Relaxed structures: Ba3IrO6

In Ba3IrO6, a fraction x of the Ba atoms was replaced by Sr. Every composition used one cell of 10 atoms with 3 of these sites, and the atoms and the lattice relaxed.

Ba2SrIrO6 (C2/m), spin-polarized, relaxed in HSE06 (VASP):
{"group": "C2/m", "cell": {"a": 10.399, "b": 6.006, "c": 6.12, "beta": 124.88}, "sites": [["Ba", "4i", 0.2464, 0, 0.7392], ["Ir", "2d", 0, 0.5, 0.5], ["O", "4i", 0.2196, 0.5, 0.7879], ["O", "8j", 0.0384, 0.2737, 0.3198], ["Sr", "2a", 0, 0, 0]]}

Ba2SrIrO6 (C2/m), spin-polarized, relaxed in PBEsol (VASP):
{"group": "C2/m", "cell": {"a": 10.327, "b": 5.963, "c": 6.107, "beta": 124.75}, "sites": [["Ba", "4i", 0.2457, 0, 0.7378], ["Ir", "2d", 0, 0.5, 0.5], ["O", "4i", 0.2209, 0.5, 0.7928], ["O", "8j", 0.0411, 0.2712, 0.3212], ["Sr", "2a", 0, 0, 0]]}

Ba2SrIrO6 (C2/m), spin-polarized, relaxed in r2SCAN (VASP):
{"group": "C2/m", "cell": {"a": 10.435, "b": 6.019, "c": 6.138, "beta": 125.0}, "sites": [["Ba", "4i", 0.2468, 0, 0.7409], ["Ir", "2d", 0, 0.5, 0.5], ["O", "4i", 0.2211, 0.5, 0.7869], ["O", "8j", 0.0366, 0.2728, 0.3169], ["Sr", "2a", 0, 0, 0]]}

BaSr2IrO6 (C2/m), spin-polarized, unstable to distortion according to a learned potential, relaxed in PBEsol (VASP):
{"group": "C2/m", "cell": {"a": 10.104, "b": 5.937, "c": 6.097, "beta": 121.51}, "sites": [["Ba", "2a", 0, 0, 0], ["Ir", "2d", 0, 0.5, 0.5], ["O", "4i", 0.1998, 0.5, 0.8243], ["O", "8j", 0.075, 0.271, 0.3643], ["Sr", "4i", 0.2409, 0, 0.7123]]}

BaSr2IrO6 (C2/m), spin-polarized, unstable to distortion according to a learned potential, relaxed in r2SCAN (VASP):
{"group": "C2/m", "cell": {"a": 10.179, "b": 5.957, "c": 6.141, "beta": 121.36}, "sites": [["Ba", "2a", 0, 0, 0], ["Ir", "2d", 0, 0.5, 0.5], ["O", "4i", 0.1985, 0.5, 0.8225], ["O", "8j", 0.0748, 0.2717, 0.3655], ["Sr", "4i", 0.2403, 0, 0.7129]]}

Sr3IrO6 (C2/m), spin-polarized, unstable to distortion according to a learned potential, relaxed in PBEsol (VASP):
{"group": "C2/m", "cell": {"a": 10.0, "b": 5.858, "c": 5.981, "beta": 123.22}, "sites": [["Ir", "2d", 0, 0.5, 0.5], ["O", "4i", 0.2143, 0.5, 0.8211], ["O", "8j", 0.0633, 0.2682, 0.3443], ["Sr", "2a", 0, 0, 0], ["Sr", "4i", 0.2427, 0, 0.7208]]}

Sr3IrO6 (C2/m), spin-polarized, unstable to distortion according to a learned potential, relaxed in r2SCAN (VASP):
{"group": "C2/m", "cell": {"a": 10.074, "b": 5.886, "c": 6.016, "beta": 123.34}, "sites": [["Ir", "2d", 0, 0.5, 0.5], ["O", "4i", 0.2143, 0.5, 0.8189], ["O", "8j", 0.0619, 0.269, 0.3437], ["Sr", "2a", 0, 0, 0], ["Sr", "4i", 0.2427, 0, 0.7225]]}
